Orthorhombic RuFeO3 from first principles

This crystal was built from BiFeO3 (Pm) by replacing Bi by Ti, then replacing Ti by Ru.

How was it computed?
The geometry is from PBEsol (our DFT code, 420 eV cutoff) under symmetry constraints. Values from the machine-learned potential SevenNet-0 and r2SCAN (our DFT code) follow a separate relaxation.

Computing times, on virtual CPUs of a shared AMD EPYC server
Method | k-points | One run
PBEsol (our DFT code) | 10×12×10 | 96 s on 1 CPU
r2SCAN (our DFT code) | 10×12×10 | 1.7 min on 1 CPU
mBEEF (VASP) | 10×12×10 | not given
HSE06 (VASP) | 8×10×8 | not given
SevenNet-0 | n/a | under 1 s on 1 CPU
One run is the wall time to compute the 5-atom cell from scratch, at fixed geometry with those k-points, plus any analysis of its bands, orbitals and charges, which differs between methods. HSE06 (VASP) takes its exact exchange from every second k-point along each axis.

A machine-learned potential finds that this structure, once disturbed, distorts and gains at least 15 meV per atom. PBEsol often misses the gap of magnetic compounds like this one. Bulk RuFeO3 was computed with parallel spins. At its relaxed geometry under PBEsol, the lower of two antiparallel starts ends about 60 meV per magnetic atom lower, so the moment, gap and stability given are not the ground state's.

Where are the atoms?
The crystal is orthorhombic (Amm2). Its primitive cell in extended XYZ format, in Å:
5
Lattice="3.8834 0 -0.5719 0 3.1506 0 -1.2659 0 4.8749" pbc="T T T"
O 1.648 0 0.443
O 2.095 1.575 3.48
O -0.156 1.575 1.663
Fe 1.832 1.575 1.692
Ru 3.527 0 -0.268

What does the calculation predict?
Formation energy (eV/atom): PBEsol gives −0.921
Spin moment per atom (μB): PBEsol gives 0.66, r2SCAN gives 1.20
Volume per atom (Å³): PBEsol gives 11.47, SevenNet-0 gives 12.80
Bulk modulus (GPa): PBEsol gives 138, SevenNet-0 gives 124

It has no band gap in PBEsol, and the states at the Fermi level are mainly Fe d and Ru d. The hybrid HISS in our DFT code has no result, as its electronic state failed the program's own checks. The hybrid HSE06 in our DFT code has no result, as its electronic state failed the program's own checks.

What is known of its stability?
At 0 K, PBEsol finds no imaginary vibration at the zone centre, though r2SCAN finds it unstable in this magnetic order.